Crystal record: Sn2SbI (P-6m2)

This crystal was built from Cr2AsCl (P-6m2; itself made from MnTe by substitution) by replacing Cr by Sn, then replacing As by Sb, then replacing Cl by I.

How was it computed?
We optimised the atoms and lattice with plane-wave PBEsol in VASP, keeping the symmetry. For comparison we relaxed it with the machine-learned potential PET-OMAD-S and r2SCAN (VASP).

Computing times, on virtual CPUs of a shared Intel Xeon server
Method | k-points | One run
PBEsol (VASP) | 11×11×5 | 46 s on 1 CPU
r2SCAN (VASP) | 11×11×5 | 2 min on 1 CPU
HSE06 (VASP) | 6×6×3 | 3.3 min on 2 CPUs
PET-OMAD-S | n/a | under 1 s on 1 CPU
One run is the wall time to compute the 4-atom cell from scratch, at fixed geometry with those k-points, plus any analysis of its bands, orbitals and charges, which differs between methods.

The formation energy's elemental references include the I2 molecule. The Fermi velocity is from interpolated bands, which at times puts it 10 to 20% too low. The density of states is a broadened average over interpolated bands, and can be 20% or more from the value at the Fermi level itself.

Where are the atoms?
The crystal is hexagonal (P-6m2). Its primitive cell in extended XYZ format, in Å:
4
Lattice="4.2821 0 0 -2.1411 3.7084 0 0 0 8.2429" pbc="T T T"
I 0 2.472 4.121
Sn 2.141 1.236 6.453
Sn 2.141 1.236 1.79
Sb 0 0 0

What does the calculation predict?
Property | PBEsol | PET-OMAD-S | r2SCAN
Formation energy (eV/atom) | −0.221 | −0.201 | n/a
Volume per atom (Å³) | 32.72 | 32.69 | 34.26
Bulk modulus (GPa) | 35 | 34 | 33
Density of states at E_F (states/eV per atom) | 0.17 | n/a | 0.14
Shear modulus (GPa) | 16 | 16 | 15
Debye temperature from elasticity (K) | 168 | 167 | 165
Highest phonon at Γ (cm⁻¹) | 141 | 143 | 142
Mean Fermi velocity (10⁵ m/s) | 6.4 | n/a | n/a

It has no band gap in PBEsol.

What is known of its stability?
At 0 K, PBEsol finds no imaginary vibration at the zone centre, though r2SCAN finds a vibration that is very soft or unstable.